Pb2GeSeTe2 (P-3m1)

This crystal was built from Pb2SnSeTe2 (P-3m1; itself made from PbTe by substitution) by replacing Sn by Ge.

Structure relaxed by PBEsol in the program VASP. Also run on that structure: G0W0@HSE06 (VASP).

Computing times, on virtual CPUs of a shared Intel Xeon server
Method | k-points | One run
PBEsol (VASP) | 7×7×3 | 58 s on 1 CPU
r2SCAN (VASP) | 7×7×3 | 2.5 min on 1 CPU
HSE06 (VASP) | 4×4×2 | 2 min on 12 CPUs
r2SCANh (VASP) | 4×4×2 | 1.7 min on 12 CPUs
G0W0@HSE06 (VASP) | 4×4×2 | 26 min on 16 CPUs
evGW@r2SCAN (VASP) | 4×4×2 | 12 min on 16 CPUs
One run is the wall time to compute the 6-atom cell from scratch, at fixed geometry with those k-points, plus any analysis of its bands, orbitals and charges, which differs between methods.

The G0W0@HSE06 gap is rough, as its basis and k-mesh aren't fully converged. Spin-orbit coupling is left out of the properties listed below, though the crystal holds Pb and Te. The thermal expansion is from quasi-harmonic theory to first order, for the perfect crystal. Against 85 measured crystals, PBEsol's mean coefficient was typically 8% off in insulators and 12% in metals, mostly too low, and one time in ten a quarter off or more. The phonons were computed in supercells, with k-meshes of their own. The learned potential's expansion is only a rough guide: typically 10% off PBEsol's, and at times a third or more.

The crystal is trigonal (P-3m1). Its primitive cell in POSCAR format:
Pb2GeSeTe2
1.0
4.3364 0 0
-2.1682 3.7555 0
0 0 10.7153
Se Ge Te Pb
1 1 2 2
Direct
0 0 0.5
0 0 0
0.3333 0.6667 0.8496
0.6667 0.3333 0.1504
0.6667 0.3333 0.6627
0.3333 0.6667 0.3373

The polar vibrations of monochalcogenides of Ge, Sn or Pb are sensitive to the pseudopotential, the basis and, with a narrow gap or none, the k-mesh. Under one functional, two programs can differ on them by tens of cm⁻¹, and even on whether the cell is stable, so a difference between methods needn't come from the functional. At 0 K, PBEsol finds no imaginary vibration at the zone centre, though r2SCAN in the program VASP finds it unstable, with imaginary vibration at the zone centre (down to 54i cm⁻¹).

Property | Method and value
Band gap (eV) | PBEsol gives 0.41, G0W0@HSE06 gives 0.75
Formation energy (eV/atom) | PBEsol gives −0.322
Volume per atom (Å³) | PBEsol gives 29.08
Mean linear thermal expansion coefficient at 300 K (10⁻⁶/K) | PBEsol gives 20.1

In PBEsol the gap is nearly direct; the valence edge is mainly Te p, Pb s and Se p; the conduction edge is mainly Pb p and Te s. evGW@r2SCAN tends to overestimate gaps. The self-consistent evGW@r2SCAN in the program VASP gives a band gap of 0.68 eV. The hybrid r2SCANh in the program VASP disagrees on the band gap, giving 1.03 eV.